Relaxed structures: HfTiO4

One point defect at a time was put into HfTiO4: Ti vacancy; Hf-on-Ti antisite; Hf vacancy. The perfect cell has 24 atoms. Its lattice was held, and the atoms relaxed.

A neutral Ti vacancy in HfTiO4 (Pmn21), 24-atom cell, spin-polarized, relaxed in PBE (VASP):
23
Lattice="-3.919 6.2491 0 -3.919 -6.2491 0 3.919 0 9.3085" pbc="T T T"
O -2.954 0.993 0.269
O -4.026 -5.047 0.838
Ti -1.652 1.743 1.546
O -2.123 -2.291 1.893
O -1.807 3.495 1.955
O -5.925 0.457 2.873
O -1.952 0.766 3.033
Hf -2.055 4.798 3.409
Hf -2.043 -1.131 3.515
O -0.116 -1.688 3.877
O -4.023 -1.256 3.991
O -2.055 4.343 5.436
O -2.042 -1.628 5.534
Ti -0.093 -1.898 5.914
Ti -4.036 -1.714 5.937
O 0.008 2.855 6.547
O 0.097 -0.358 6.827
O -0.185 -3.365 6.963
O -4.149 -0.388 7.174
Hf -0.076 1.325 7.753
Hf 0.096 -4.95 8.151
O -1.903 1.378 8.3
O 1.787 1.895 8.628

A neutral Hf-on-Ti antisite in HfTiO4 (Pmn21), 24-atom cell, relaxed in PBE (VASP):
24
Lattice="-3.919 6.2491 0 -3.919 -6.2491 0 3.919 0 9.3085" pbc="T T T"
O -3.957 -4.649 0.772
O -3.881 1.601 0.772
Hf -5.878 1.707 1.312
Ti -1.959 1.701 1.255
O -1.959 -2.801 2.145
O -1.959 3.298 2.077
O -1.959 0.386 2.488
O -5.878 0.246 2.583
Hf -1.959 -1.344 3.42
Hf -1.959 4.75 3.414
O -3.915 -1.529 3.953
O -0.004 -1.529 3.953
O -1.959 -1.58 5.505
O -1.959 4.561 5.494
Ti -3.916 -1.706 5.936
Ti -0.003 -1.706 5.936
O -0.029 -3.311 6.752
O 0.029 2.938 6.752
O -3.951 -0.313 7.083
O 0.032 -0.313 7.083
Hf -0.014 -4.83 7.984
Hf 0.014 1.419 7.984
O -1.959 1.498 8.517
O 1.959 1.508 8.536

A neutral Hf vacancy in HfTiO4 (Pmn21), 24-atom cell, spin-polarized, relaxed in PBE (VASP):
23
Lattice="-3.919 6.2491 0 -3.919 -6.2491 0 3.919 0 9.3085" pbc="T T T"
O -3.919 -5.063 0.799
O -3.919 1.954 1.23
Ti -5.725 1.863 1.352
Ti -2.113 1.863 1.352
O -2.24 -2.85 2.226
O -1.679 3.399 2.226
O -5.949 0.354 2.37
O -1.889 0.354 2.37
Hf -1.985 -1.318 3.372
Hf -1.934 4.931 3.372
O 0 -1.527 3.847
O -3.919 -1.054 4.018
O -1.959 -1.776 5.483
O -1.96 4.473 5.483
Ti 0 -2.059 5.772
Ti -3.919 -1.672 5.888
O 0 2.795 6.203
O 0 -3.772 6.35
O 0 -0.812 7.078
O -3.919 -0.529 7.292
Hf 0 -4.937 7.936
O -2.232 1.918 8.827
O 2.232 1.918 8.827
